Relaxed structures: La4SiSbTe2

In La4SiSbTe2, every Te atom was replaced by S or Se. Each began in the structure of La4SiSbTe2, and the atoms and the lattice relaxed within its symmetry.

La4SiSbTe2 (Imma), relaxed in r2SCAN (VASP):
{"group": "Imma", "cell": {"a": 9.126, "b": 12.922, "c": 9.124}, "sites": [["La", "4e", 0, 0.25, 0.5066], ["La", "4e", 0, 0.25, 0.9961], ["La", "8g", 0.25, 0.0023, 0.75], ["Sb", "4d", 0.25, 0.25, 0.75], ["Si", "4a", 0, 0, 0], ["Te", "4b", 0, 0, 0.5], ["Te", "4c", 0.25, 0.25, 0.25]]}

La4SiSbTe2 (Imma), relaxed in PBEsol (VASP):
{"group": "Imma", "cell": {"a": 8.983, "b": 12.709, "c": 8.973}, "sites": [["La", "4e", 0, 0.25, 0.505], ["La", "4e", 0, 0.25, 0.997], ["La", "8g", 0.25, 0.0017, 0.75], ["Sb", "4d", 0.25, 0.25, 0.75], ["Si", "4a", 0, 0, 0], ["Te", "4b", 0, 0, 0.5], ["Te", "4c", 0.25, 0.25, 0.25]]}

La4SiSbS2 (Imma), relaxed in PBEsol (VASP):
{"group": "Imma", "cell": {"a": 8.576, "b": 12.124, "c": 8.555}, "sites": [["La", "4e", 0, 0.25, 0.0137], ["La", "4e", 0, 0.25, 0.4863], ["La", "8g", 0.25, 0.0064, 0.25], ["S", "4b", 0, 0, 0.5], ["S", "4c", 0.25, 0.25, 0.25], ["Sb", "4d", 0.25, 0.25, 0.75], ["Si", "4a", 0, 0, 0]]}

La4SiSbSe2 (Imma), relaxed in PBEsol (VASP):
{"group": "Imma", "cell": {"a": 8.727, "b": 12.334, "c": 8.701}, "sites": [["La", "4e", 0, 0.25, 0.0074], ["La", "4e", 0, 0.25, 0.4933], ["La", "8g", 0.25, 0.0034, 0.25], ["Sb", "4d", 0.25, 0.25, 0.75], ["Se", "4b", 0, 0, 0.5], ["Se", "4c", 0.25, 0.25, 0.25], ["Si", "4a", 0, 0, 0]]}

La4SiSbSe2 (Imma), held on the lattice of La4SiSbTe2, relaxed in r2SCAN (VASP):
{"group": "Imma", "cell": {"a": 9.127, "b": 12.922, "c": 9.124}, "sites": [["La", "4e", 0, 0.25, 0.0048], ["La", "4e", 0, 0.25, 0.4981], ["La", "8g", 0.25, 0.0019, 0.25], ["Sb", "4d", 0.25, 0.25, 0.75], ["Se", "4b", 0, 0, 0.5], ["Se", "4c", 0.25, 0.25, 0.25], ["Si", "4a", 0, 0, 0]]}

La4SiSbSe2 (Imma), held on the lattice of La4SiSbTe2, relaxed in PBEsol (VASP):
{"group": "Imma", "cell": {"a": 8.983, "b": 12.709, "c": 8.973}, "sites": [["La", "4e", 0, 0.25, 0.0061], ["La", "4e", 0, 0.25, 0.4955], ["La", "8g", 0.25, 0.0026, 0.25], ["Sb", "4d", 0.25, 0.25, 0.75], ["Se", "4b", 0, 0, 0.5], ["Se", "4c", 0.25, 0.25, 0.25], ["Si", "4a", 0, 0, 0]]}
